Crystal record: Fe4CoAl2 (R-3m)

This crystal was built from Fe4CoGa2 (R-3m) by replacing Ga by Al.

How was it computed?
The geometry is from PBEsol (VASP, 450 eV cutoff) under symmetry constraints. Single-point runs followed with r2SCAN (GPAW). Values from the machine-learned potential MACE-MPA-0 follow a separate relaxation.

Computing times, on virtual CPUs of a shared Intel Xeon server
Method | k-points | One run
PBEsol (VASP) | 11×11×11 | not given
r2SCAN (GPAW) | 11×11×11 | 19 min on 8 CPUs
MACE-MPA-0 | n/a | under 1 s on 1 CPU
PBEsol+DMFT (w2dynamics) | 10×10×10 | not given
One run is the wall time to compute the 7-atom cell from scratch, at fixed geometry with those k-points, plus any analysis of its bands, orbitals and charges, which differs between methods. DMFT's k-points and times are for primitive cells, which can have fewer atoms, and one run covers its bands and all the iterations of its loop.

The anisotropy is the energy with the spins across an axis, as a mean over such directions, less that with them along it. Here that axis is the crystal's main axis of symmetry. It is the spin-orbit part alone, with no dipolar or shape energy, for a perfectly ordered crystal at 0 K, from the magnetic force theorem on a finer k-mesh than the one listed (in the first method, 18×18×18). In tests on 17 metals, PBEsol gave the measured sign for 16, but came within a factor of two for only 10. Bulk Fe4CoAl2 was computed with parallel spins. At its relaxed geometry under PBEsol, one antiparallel start ends about 280 meV per magnetic atom higher, and no other order was tried.

Where are the atoms?
Trigonal, R-3m (No. 166, hexagonal axes), with a = 3.962 Å, c = 17.310 Å
Fe 6c (0, 0, 0.1407), 6c (0, 0, 0.4331)
Co 3a (0, 0, 0)
Al 6c (0, 0, 0.2850)

What is known of its stability?
At 0 K, MACE-MPA-0 finds no imaginary vibration in a supercell of 56 atoms.

What does the calculation predict?
Property | PBEsol | MACE-MPA-0 | r2SCAN
Formation energy (eV/atom) | −0.270 | −0.258 | n/a
Spin moment per atom (μB) | 1.08 | n/a | 1.42
Volume per atom (Å³) | 11.21 | 11.93 | n/a
Magnetocrystalline anisotropy (positive for an easy axis), in meV/atom | 0.090 | n/a | n/a

It has no band gap in PBEsol, and the states at the Fermi level are mainly Fe d and Co d. r2SCAN-L in the program VASP has no result, as it failed a test of convergence. Dynamical mean-field theory (PBEsol+DMFT in w2dynamics; U = 7.3 eV and J = 0.88 eV on Co d; U = 6.6 eV and J = 0.82 eV on Fe d) describes the paramagnet at 600 K. Such results depend on U and J. The paramagnet is a bad metal, in which d electrons of Fe scatter too strongly to form quasiparticles, so it has no mass enhancement. It has unscreened d moments of up to 1.8 μB.